Relaxed structures: RuSi

Hydrostatic pressure was applied to RuSi. The atoms and the lattice relaxed at each pressure.

RuSi (Pm-3m), at 3 GPa, relaxed in PBE (GPAW):
{"group": "Pm-3m", "cell": {"a": 2.928}, "sites": [["Ru", "1b", 0.5, 0.5, 0.5], ["Si", "1a", 0, 0, 0]]}

RuSi (Pm-3m), at 6 GPa, relaxed in PBE (GPAW):
{"group": "Pm-3m", "cell": {"a": 2.918}, "sites": [["Ru", "1b", 0.5, 0.5, 0.5], ["Si", "1a", 0, 0, 0]]}

RuSi (Pm-3m), at 12 GPa, relaxed in PBE (GPAW):
{"group": "Pm-3m", "cell": {"a": 2.898}, "sites": [["Ru", "1b", 0.5, 0.5, 0.5], ["Si", "1a", 0, 0, 0]]}
